Relaxed structures: Sr2Ag3InGa4

One point defect at a time was put into Sr2Ag3InGa4: Sr vacancy; Ag vacancy (5-fold site); In interstitial. The perfect cell has 30 atoms. Its lattice was held, and the atoms relaxed.

Sr2Ag3InGa4 (P-4m2), relaxed in r2SCAN:
{"group": "P-4m2", "cell": {"a": 4.4, "c": 11.528}, "sites": [["Ag", "1a", 0, 0, 0], ["Ag", "2g", 0, 0.5, 0.3689], ["Ga", "1c", 0.5, 0.5, 0.5], ["Ga", "1d", 0, 0, 0.5], ["Ga", "2g", 0, 0.5, 0.1432], ["In", "1b", 0.5, 0.5, 0], ["Sr", "2g", 0, 0.5, 0.7448]]}

Sr2Ag3InGa4 (P-4m2), relaxed in PBEsol:
{"group": "P-4m2", "cell": {"a": 4.352, "c": 11.455}, "sites": [["Ag", "1a", 0, 0, 0], ["Ag", "2g", 0, 0.5, 0.3684], ["Ga", "1c", 0.5, 0.5, 0.5], ["Ga", "1d", 0, 0, 0.5], ["Ga", "2g", 0, 0.5, 0.1441], ["In", "1b", 0.5, 0.5, 0], ["Sr", "2g", 0, 0.5, 0.745]]}

A neutral Sr vacancy in Sr2Ag3InGa4 (P-4m2), 30-atom cell, relaxed in r2SCAN:
29
Lattice="4.3998 4.3998 0 -8.7996 4.3998 0 0 0 11.5278" pbc="T T T"
In -2.162 2.186 0.032
In 2.162 2.213 0.032
Ag -4.4 4.4 0
In -2.2 6.6 0.011
Ga -6.646 4.434 1.658
Ga -2.153 4.366 1.658
Ga 2.2 4.4 1.689
Sr -4.393 2.204 2.928
Sr -4.407 6.595 2.928
Ag -6.614 4.404 4.243
Ag -2.185 4.396 4.243
Ag 2.2 4.4 4.269
Ga -2.218 2.217 5.74
Ga -6.581 6.583 5.74
Ga -4.4 4.4 5.754
Ga -0.013 4.425 5.759
Ga -2.2 6.6 5.753
Ga -4.387 8.774 5.759
Ag 0 2.2 7.232
Ag -4.422 2.229 7.296
Ag -4.378 6.57 7.296
Sr -6.601 4.391 8.6
Sr -2.198 4.408 8.6
Sr 2.2 4.4 8.573
Ga -4.382 2.216 9.901
Ga 0 2.2 9.861
Ga -4.417 6.584 9.901
Ag 0.007 4.398 11.499
Ag 4.393 4.402 11.499

A neutral Sr vacancy in Sr2Ag3InGa4 (P-4m2), 30-atom cell, relaxed in PBEsol:
29
Lattice="4.3516 4.3516 0 -8.7031 4.3516 0 0 0 11.4548" pbc="T T T"
In -2.145 2.161 0.027
In 2.145 2.191 0.027
Ag -4.352 4.352 0.006
In -2.176 6.527 0.016
Ga -2.117 4.313 1.66
Ga -6.586 4.391 1.66
Ga 2.176 4.352 1.694
Sr -4.347 2.186 2.906
Sr -4.356 6.517 2.906
Ag -2.16 4.347 4.21
Ag -6.543 4.356 4.21
Ag 2.176 4.352 4.238
Ga -2.188 2.191 5.702
Ga -4.352 4.352 5.716
Ga -0.01 4.371 5.721
Ga -6.516 6.512 5.702
Ga -2.176 6.527 5.716
Ga -4.341 8.684 5.721
Ag 0 2.176 7.204
Ag -4.37 2.203 7.251
Ag -4.333 6.501 7.251
Sr -6.53 4.342 8.548
Sr -2.174 4.361 8.548
Sr 2.176 4.352 8.521
Ga -4.337 2.195 9.823
Ga 0 2.176 9.792
Ga -4.366 6.508 9.823
Ag 4.34 4.35 11.424
Ag 0.011 4.353 11.424

A neutral Ag vacancy (5-fold site) in Sr2Ag3InGa4 (P-4m2), 30-atom cell, relaxed in r2SCAN:
29
Lattice="4.3998 4.3998 0 -8.7996 4.3998 0 0 0 11.5278" pbc="T T T"
In -2.261 2.193 0.008
In -6.539 6.606 0.008
Ga -6.592 4.389 1.639
Ga -2.208 4.41 1.639
Ga 2.2 4.4 1.691
Sr 0 2.2 2.854
Sr -4.396 6.599 3.004
Sr -0.004 6.6 3.004
Ag -6.621 4.423 4.256
Ag -2.179 4.376 4.256
Ag 2.2 4.4 4.354
Ga -4.4 4.4 5.763
Ga -2.2 6.6 5.762
Ga 0.025 0.289 5.865
Ga -1.899 2.222 5.889
Ga 1.899 2.177 5.889
Ga -0.025 4.111 5.865
Ag 0.108 6.493 7.114
Ag -4.508 6.706 7.114
Sr -6.604 4.411 8.536
Sr -2.196 4.389 8.536
Sr 2.2 4.4 8.57
Ga -4.399 6.609 9.782
Ga -0.001 6.59 9.782
Ga 0 2.2 9.96
Ag -4.4 4.4 11.489
Ag -0.002 4.427 11.526
In -2.2 6.6 11.483
Ag -4.397 8.772 11.526

A neutral Ag vacancy (5-fold site) in Sr2Ag3InGa4 (P-4m2), 30-atom cell, relaxed in PBEsol:
29
Lattice="4.3516 4.3516 0 -8.7031 4.3516 0 0 0 11.4548" pbc="T T T"
Ga -6.522 4.349 1.641
Ga -2.181 4.354 1.641
Ga 2.176 4.352 1.686
Sr 0 2.176 2.847
Sr -4.358 2.18 2.972
Sr -4.345 6.523 2.972
Ag -2.152 4.327 4.231
Ag -6.551 4.377 4.231
Ag 2.176 4.352 4.307
Ga -4.352 4.352 5.733
Ga -2.176 6.527 5.734
Ga 0.017 0.254 5.833
Ga -0.017 4.098 5.833
Ga -1.911 2.191 5.855
Ga 1.911 2.161 5.855
Ag 0.095 6.434 7.105
Ag -4.446 6.621 7.105
Sr -2.177 4.349 8.491
Sr -6.526 4.354 8.491
Sr 2.176 4.352 8.519
Ga -4.355 6.536 9.728
Ga 0.004 6.519 9.728
Ga 0 2.176 9.782
In -2.199 2.165 11.447
Ag -4.352 4.352 11.426
Ag 0 4.361 11.444
In -6.504 6.538 11.447
In -2.176 6.527 11.42
Ag -4.351 8.694 11.444

A neutral In interstitial in Sr2Ag3InGa4 (P-4m2), 30-atom cell, relaxed in r2SCAN:
31
Lattice="4.3998 4.3998 0 -8.7996 4.3998 0 0 0 11.5278" pbc="T T T"
Ag -4.294 4.456 0.145
In -6.433 6.617 0.14
In -2.224 6.583 0.14
Ag -4.364 8.744 0.145
In -2.129 2.2 0.19
In 0.071 4.4 0.44
Ga -6.529 4.4 1.709
Ga -2.257 4.407 1.936
Ga 2.399 4.393 1.936
Sr -4.329 2.176 3.119
Sr 0.071 2.224 3.119
Sr -4.329 6.6 3.139
Ag -6.529 4.4 4.203
Ag -2.195 4.423 4.52
Ag 2.337 4.377 4.52
Ga -6.588 6.467 5.829
Ga -2.07 6.732 5.829
Ga -2.129 2.2 5.922
Ga -4.514 4.262 5.851
Ga 0.071 4.4 5.872
Ga -8.544 4.537 5.851
Ag -4.329 6.6 7.159
Ag 0.143 2.3 7.44
Ag -0.001 6.5 7.44
Sr -2.58 4.418 8.438
Sr 2.722 4.382 8.438
Sr -6.529 4.4 8.725
Ag 0.071 4.4 9.243
Ga -4.329 6.6 9.912
Ga 0.112 2.018 10.085
Ga -4.37 2.382 10.085

A neutral In interstitial in Sr2Ag3InGa4 (P-4m2), 30-atom cell, relaxed in PBEsol:
31
Lattice="4.3516 4.3516 0 -8.7031 4.3516 0 0 0 11.4548" pbc="T T T"
Ag -4.26 4.408 0.147
In -6.359 6.544 0.14
In -2.203 6.511 0.14
Ag -4.303 8.647 0.147
In -2.106 2.176 0.164
In 0.07 4.352 0.463
Ga -6.457 4.352 1.723
Ga -2.255 4.35 1.928
Ga 2.395 4.353 1.928
Sr -4.289 2.148 3.1
Sr 0.078 2.203 3.1
Sr -4.281 6.527 3.118
Ag -6.457 4.352 4.203
Ag 2.309 4.344 4.471
Ag -2.169 4.359 4.471
Ga -4.439 4.222 5.817
Ga 0.07 4.352 5.82
Ga -8.475 4.481 5.817
Ga -6.503 6.427 5.789
Ga -2.06 6.628 5.789
Ga -2.106 2.176 5.897
Ag -4.281 6.527 7.14
Ag 0.146 2.285 7.394
Ag -0.005 6.418 7.394
Sr 2.682 4.341 8.38
Sr -2.541 4.362 8.38
Sr -6.457 4.352 8.646
Ag 0.07 4.352 9.227
Ga -4.281 6.527 9.83
Ga 0.124 1.966 9.998
Ga -4.336 2.385 9.998
